Relaxed structures: Ni2Al5

Films of Ni2Al5 with (11-20) faces were cut to different thicknesses. Each has the bulk's composition, and bare surfaces. Indices refer to the conventional cell of the ordered crystal (R-3m). On the cubic axes of the simpler crystal in which Al and Ni aren't told apart, (11-20) is of the type {110}. The in-plane lattice was held at the bulk's, and all atoms relaxed.

Ni2Al5 (R-3m), relaxed in PBE (VASP):
{"group": "R-3m", "cell": {"a": 2.835, "c": 43.083}, "sites": [["Al", "3a", 0, 0, 0], ["Al", "6c", 0, 0, 0.1398], ["Al", "6c", 0, 0, 0.2796], ["Ni", "6c", 0, 0, 0.4297]]}

The (11-20) surface of Ni2Al5 (R-3m), 4.3 Å film, relaxed in PBE (VASP):
21
Lattice="14.4541 -0.0001 0 -0.5559 4.8783 0 0 0 15.8346" pbc="T T F"
Al 8.207 1.868 6.444
Al 5.691 3.01 6.444
Al 2.208 1.056 6.479
Al -0.278 2.439 6.467
Al 11.69 3.822 6.479
Ni 10.231 0.401 6.667
Ni 3.667 4.477 6.667
Al 0 0 7.917
Al 5.992 0.63 7.917
Al 12.006 1.416 7.917
Ni 3.943 2.046 7.917
Ni 9.955 2.832 7.917
Al 1.892 3.462 7.917
Al 7.906 4.249 7.917
Ni 10.231 0.401 9.167
Ni 3.667 4.477 9.167
Al 2.208 1.056 9.356
Al 8.207 1.868 9.391
Al -0.278 2.439 9.367
Al 5.691 3.01 9.391
Al 11.69 3.822 9.356

The (11-20) surface of Ni2Al5 (R-3m), 5.7 Å film, relaxed in PBE (VASP):
28
Lattice="14.4541 -0.0001 0 -0.5559 4.8783 0 0 0 17.2519" pbc="T T F"
Al -0.278 2.439 6.436
Al 2.219 1.066 6.452
Al 8.207 1.8 6.509
Al 5.691 3.078 6.509
Al 11.679 3.813 6.452
Ni 10.243 0.388 6.817
Ni 3.655 4.49 6.817
Al 0 0 7.831
Ni 3.936 2.053 7.82
Ni 9.962 2.825 7.82
Al 6.003 0.683 7.888
Al 12.016 1.449 7.917
Al 1.882 3.429 7.917
Al 7.895 4.195 7.888
Al 2.16 0.99 9.335
Al 11.738 3.888 9.335
Ni 10.24 0.386 9.432
Al 8.173 1.756 9.364
Al -0.278 2.439 9.421
Al 5.725 3.122 9.364
Ni 3.658 4.492 9.432
Ni 3.933 2.051 10.435
Ni 9.965 2.827 10.435
Al 5.969 0.639 10.743
Al 7.929 4.24 10.743
Al 0 0 10.816
Al 11.957 1.373 10.8
Al 1.941 3.505 10.8

The (11-20) surface of Ni2Al5 (R-3m), 7.1 Å film, relaxed in PBE (VASP):
35
Lattice="14.4541 -0.0001 0 -0.5559 4.8783 0 0 0 18.6692" pbc="T T F"
Al 2.242 1.083 6.45
Al 11.656 3.795 6.45
Al 8.243 1.758 6.509
Al -0.278 2.439 6.457
Al 5.655 3.12 6.509
Ni 10.232 0.34 6.786
Ni 3.666 4.538 6.786
Al 0 0 7.845
Al 6.007 0.717 7.902
Al 12.012 1.389 7.885
Ni 3.926 2.092 7.908
Ni 9.972 2.786 7.908
Al 1.886 3.489 7.885
Al 7.892 4.162 7.902
Ni 10.251 0.333 9.335
Al 2.188 1.036 9.335
Al 8.23 1.721 9.335
Al -0.278 2.439 9.335
Al 5.669 3.157 9.335
Al 11.71 3.842 9.335
Ni 3.647 4.546 9.335
Al 0 0 10.824
Al 6.007 0.717 10.767
Al 12.012 1.389 10.784
Ni 3.926 2.092 10.761
Ni 9.972 2.786 10.761
Al 1.886 3.489 10.784
Al 7.892 4.162 10.767
Ni 10.232 0.34 11.883
Ni 3.666 4.538 11.883
Al 2.242 1.083 12.22
Al 8.243 1.758 12.16
Al -0.278 2.439 12.212
Al 5.655 3.12 12.16
Al 11.656 3.795 12.22
